Relaxed structures: Sc4PdCu2Ga

One point defect at a time was put into Sc4PdCu2Ga: Ga-on-Sc antisite (8-fold site); Cu vacancy; Cu-on-Pd antisite. The perfect cell has 32 atoms. Its lattice was held, and the atoms relaxed.

Sc4PdCu2Ga (R-3m), relaxed in r2SCAN+D3(BJ):
{"group": "R-3m", "cell": {"a": 4.603, "c": 22.612}, "sites": [["Cu", "6c", 0, 0, 0.2469], ["Ga", "3b", 0, 0, 0.5], ["Pd", "3a", 0, 0, 0], ["Sc", "6c", 0, 0, 0.1234], ["Sc", "6c", 0, 0, 0.3737]]}

A neutral Ga-on-Sc antisite (8-fold site) in Sc4PdCu2Ga (R-3m), 32-atom cell, relaxed in r2SCAN:
{"group": "R3m", "cell": {"a": 9.272, "c": 22.768}, "sites": [["Cu", "3a", 0, 0, 0.234], ["Cu", "3a", 0, 0, 0.7479], ["Cu", "9b", 0.0014, 0.5007, 0.7545], ["Cu", "9b", 0.1692, 0.3383, 0.5846], ["Ga", "3a", 0, 0, 0.1163], ["Ga", "3a", 0, 0, 0.4996], ["Ga", "9b", 0.1738, 0.3476, 0.8332], ["Pd", "3a", 0, 0, 0.9949], ["Pd", "9b", 0.1705, 0.341, 0.3358], ["Sc", "3a", 0, 0, 0.3733], ["Sc", "3a", 0, 0, 0.6261], ["Sc", "3a", 0, 0, 0.8751], ["Sc", "9b", 0.0014, 0.5007, 0.8765], ["Sc", "9b", 0.1683, 0.3367, 0.4581], ["Sc", "9b", 0.1699, 0.3397, 0.9592], ["Sc", "9b", 0.1708, 0.3416, 0.7091]]}

A neutral Ga-on-Sc antisite (8-fold site) in Sc4PdCu2Ga (R-3m), 32-atom cell, relaxed in PBEsol:
{"group": "R3m", "cell": {"a": 9.191, "c": 22.581}, "sites": [["Cu", "3a", 0, 0, 0.2589], ["Cu", "3a", 0, 0, 0.7483], ["Cu", "9b", 0.167, 0.3339, 0.5846], ["Cu", "9b", 0.1704, 0.3408, 0.0791], ["Ga", "3a", 0, 0, 0.3804], ["Ga", "3a", 0, 0, 0.9985], ["Ga", "9b", 0.0075, 0.5038, 0.0007], ["Pd", "3a", 0, 0, 0.5019], ["Pd", "9b", 0.004, 0.502, 0.4994], ["Sc", "3a", 0, 0, 0.1263], ["Sc", "3a", 0, 0, 0.6238], ["Sc", "3a", 0, 0, 0.8732], ["Sc", "9b", 0.0005, 0.5002, 0.3762], ["Sc", "9b", 0.0027, 0.5013, 0.874], ["Sc", "9b", 0.0067, 0.5034, 0.1247], ["Sc", "9b", 0.1692, 0.3385, 0.9576]]}

A neutral Ga-on-Sc antisite (8-fold site) in Sc4PdCu2Ga (R-3m), 32-atom cell, relaxed in r2SCAN+D3(BJ):
{"group": "R3m", "cell": {"a": 9.206, "c": 22.612}, "sites": [["Cu", "3a", 0, 0, 0.2484], ["Cu", "3a", 0, 0, 0.7355], ["Cu", "9b", 0.0032, 0.5016, 0.2545], ["Cu", "9b", 0.1687, 0.3373, 0.0841], ["Ga", "3a", 0, 0, 0.6173], ["Ga", "3a", 0, 0, 0.9998], ["Ga", "9b", 0.1733, 0.3465, 0.3331], ["Pd", "3a", 0, 0, 0.4957], ["Pd", "9b", 0.1702, 0.3404, 0.8354], ["Sc", "3a", 0, 0, 0.1259], ["Sc", "3a", 0, 0, 0.375], ["Sc", "3a", 0, 0, 0.8733], ["Sc", "9b", 0.0019, 0.501, 0.3763], ["Sc", "9b", 0.168, 0.336, 0.958], ["Sc", "9b", 0.1695, 0.339, 0.4592], ["Sc", "9b", 0.1707, 0.3413, 0.2091]]}

A neutral Cu vacancy in Sc4PdCu2Ga (R-3m), 32-atom cell, relaxed in r2SCAN:
{"group": "R3m", "cell": {"a": 9.272, "c": 22.768}, "sites": [["Cu", "3a", 0, 0, 0.7468], ["Cu", "9b", 0.1674, 0.3348, 0.5807], ["Cu", "9b", 0.1681, 0.3362, 0.0877], ["Ga", "3a", 0, 0, 0.499], ["Ga", "9b", 0.1677, 0.3353, 0.8338], ["Pd", "3a", 0, 0, 0.998], ["Pd", "9b", 0.1693, 0.3386, 0.3347], ["Sc", "3a", 0, 0, 0.1241], ["Sc", "3a", 0, 0, 0.3722], ["Sc", "3a", 0, 0, 0.6249], ["Sc", "3a", 0, 0, 0.8758], ["Sc", "9b", 0.0046, 0.5023, 0.8774], ["Sc", "9b", 0.1669, 0.3339, 0.4567], ["Sc", "9b", 0.1674, 0.3348, 0.7071], ["Sc", "9b", 0.1674, 0.3349, 0.9596]]}

A neutral Cu vacancy in Sc4PdCu2Ga (R-3m), 32-atom cell, relaxed in PBEsol:
{"group": "R3m", "cell": {"a": 9.191, "c": 22.581}, "sites": [["Cu", "3a", 0, 0, 0.751], ["Cu", "9b", 0.0008, 0.5004, 0.2537], ["Cu", "9b", 0.0018, 0.5009, 0.7453], ["Ga", "3a", 0, 0, 0.0004], ["Ga", "9b", 0.0003, 0.5002, 0.9999], ["Pd", "3a", 0, 0, 0.5014], ["Pd", "9b", 0.0056, 0.5028, 0.4986], ["Sc", "3a", 0, 0, 0.1278], ["Sc", "3a", 0, 0, 0.3754], ["Sc", "3a", 0, 0, 0.6238], ["Sc", "3a", 0, 0, 0.875], ["Sc", "9b", 0.002, 0.501, 0.874], ["Sc", "9b", 0.002, 0.501, 0.1265], ["Sc", "9b", 0.1669, 0.3338, 0.7101], ["Sc", "9b", 0.1696, 0.3391, 0.9558]]}

A neutral Cu vacancy in Sc4PdCu2Ga (R-3m), 32-atom cell, relaxed in r2SCAN+D3(BJ):
{"group": "R3m", "cell": {"a": 9.206, "c": 22.612}, "sites": [["Cu", "3a", 0, 0, 0.2475], ["Cu", "9b", 0.1672, 0.3345, 0.0805], ["Cu", "9b", 0.1679, 0.3358, 0.5875], ["Ga", "3a", 0, 0, 0.9992], ["Ga", "9b", 0.1673, 0.3346, 0.3337], ["Pd", "3a", 0, 0, 0.4983], ["Pd", "9b", 0.1694, 0.3387, 0.8347], ["Sc", "3a", 0, 0, 0.1248], ["Sc", "3a", 0, 0, 0.3759], ["Sc", "3a", 0, 0, 0.6246], ["Sc", "3a", 0, 0, 0.8721], ["Sc", "9b", 0.0055, 0.5028, 0.3774], ["Sc", "9b", 0.1667, 0.3335, 0.9568], ["Sc", "9b", 0.1677, 0.3353, 0.2071], ["Sc", "9b", 0.1679, 0.3357, 0.4594]]}

A neutral Cu-on-Pd antisite in Sc4PdCu2Ga (R-3m), 32-atom cell, relaxed in r2SCAN:
{"group": "R-3m", "cell": {"a": 9.272, "c": 22.768}, "sites": [["Cu", "3a", 0, 0, 0], ["Cu", "6c", 0, 0, 0.2467], ["Cu", "18h", 0.0012, 0.5006, 0.7523], ["Ga", "3b", 0, 0, 0.5], ["Ga", "9d", 0, 0.5, 0.5], ["Pd", "9e", 0, 0.5, 0], ["Sc", "6c", 0, 0, 0.1226], ["Sc", "6c", 0, 0, 0.3733], ["Sc", "18h", 0.0001, 0.5, 0.8767], ["Sc", "18h", 0.002, 0.501, 0.6266]]}

A neutral Cu-on-Pd antisite in Sc4PdCu2Ga (R-3m), 32-atom cell, relaxed in PBEsol:
{"group": "R-3m", "cell": {"a": 9.191, "c": 22.581}, "sites": [["Cu", "3a", 0, 0, 0], ["Cu", "6c", 0, 0, 0.2459], ["Cu", "18h", 0.0011, 0.5006, 0.7531], ["Ga", "3b", 0, 0, 0.5], ["Ga", "9d", 0, 0.5, 0.5], ["Pd", "9e", 0, 0.5, 0], ["Sc", "6c", 0, 0, 0.1225], ["Sc", "6c", 0, 0, 0.3734], ["Sc", "18h", 0, 0.5, 0.1232], ["Sc", "18h", 0.0019, 0.501, 0.6266]]}

A neutral Cu-on-Pd antisite in Sc4PdCu2Ga (R-3m), 32-atom cell, relaxed in r2SCAN+D3(BJ):
{"group": "R-3m", "cell": {"a": 9.206, "c": 22.612}, "sites": [["Cu", "3a", 0, 0, 0], ["Cu", "6c", 0, 0, 0.2467], ["Cu", "18h", 0.0011, 0.5006, 0.7524], ["Ga", "3b", 0, 0, 0.5], ["Ga", "9d", 0, 0.5, 0.5], ["Pd", "9e", 0, 0.5, 0], ["Sc", "6c", 0, 0, 0.1226], ["Sc", "6c", 0, 0, 0.3734], ["Sc", "18h", 0.0001, 0.5001, 0.8766], ["Sc", "18h", 0.0023, 0.5012, 0.6266]]}
